Cu2MgSiSe2Te2 (C2)

This crystal was built from Cu2ZnSiSe2Te2 (C2) by replacing Zn by Mg.

Method
r2SCAN: meta-GGA DFT (our DFT code), gave the structure
HSE06: hybrid DFT (our DFT code), at the r2SCAN geometry
PBEsol: plane-wave DFT (our DFT code), relaxed for itself

Computing times, on virtual CPUs of a shared AMD EPYC server
Method | k-points | One run
r2SCAN (our DFT code) | 7×7×7 | 5.3 min on 1 CPU
r2SCAN (GPAW) | 7×7×7 | not given
PBEsol (our DFT code) | 7×7×7 | 2.7 min on 1 CPU
mBEEF (VASP) | 7×7×7 | not given
r2SCAN+rVV10 (our DFT code) | 7×7×7 | 1.8 min on 2 CPUs
B3PW91 (VASP) | 4×4×4 | not given
HSE06 (our DFT code) | 7×7×7 | 2.1 min on 12 CPUs
One run is the wall time to compute the 8-atom cell from scratch, at fixed geometry with those k-points, plus any analysis of its bands, orbitals and charges, which differs between methods.

Spin-orbit coupling is left out of the properties listed below, though the crystal holds Te.

Structure
The crystal is monoclinic (C2). Its primitive cell in JSON:
{"lattice_angstrom": [[6.3353, -2.9594, -0.0876], [6.3353, 2.9594, -0.0876], [-2.5666, 0.0, 5.3145]], "species": ["Si", "Cu", "Cu", "Mg", "Se", "Se", "Te", "Te"], "fractional": [[0.9755, 0.0245, 0.5], [0.2499, 0.2495, 0.2745], [0.7505, 0.7501, 0.7256], [0.5238, 0.4762, 0.0], [0.8916, 0.3633, 0.3983], [0.6367, 0.1084, 0.6017], [0.3586, 0.909, 0.8641], [0.091, 0.6414, 0.1359]]}

Properties
Property | r2SCAN | HSE06 | PBEsol
Band gap (eV) | 1.19 | 1.80 | 0.76
Formation energy (eV/atom) | −0.477 | n/a | −0.363
Volume per atom (Å³) | 24.74 | n/a | 24.25
Harmonic-mean electron mass (m_e) | 0.155 | 0.164 | 0.103
Harmonic-mean hole mass (m_e) | 0.37 | 0.34 | 0.27

In r2SCAN the gap is direct; the valence edge is mainly Cu d and Te p.

Stability
At 0 K, the machine-learned potential PET-OMat-S finds no imaginary vibration in a supercell of 64 atoms.